Relaxed structures: WMoN2

The Mo and W atoms of WMoN2 were arranged in different patterns on the sites that they share. All patterns used one cell of 16 atoms with 8 of these sites, and the atoms and the lattice relaxed.

WMoN2 (Cm), relaxed in PBE (Quantum ESPRESSO):
{"group": "Cm", "cell": {"a": 9.969, "b": 5.74, "c": 5.704, "beta": 90.06}, "sites": [["Mo", "2a", 0.005, 0, 0.0114], ["Mo", "2a", 0.493, 0.5, 0.5115], ["Mo", "4b", 0.2584, 0.2357, 0.5081], ["N", "2a", 0.1658, 0.5, 0.2812], ["N", "2a", 0.1681, 0, 0.257], ["N", "2a", 0.3329, 0.5, 0.7594], ["N", "2a", 0.3346, 0, 0.7822], ["N", "4b", 0.0834, 0.2518, 0.7481], ["N", "4b", 0.4165, 0.246, 0.2481], ["W", "2a", 0.0102, 0.5, 0.0088], ["W", "2a", 0.4894, 0, 0.509], ["W", "4b", 0.2423, 0.2641, 0.0085]]}
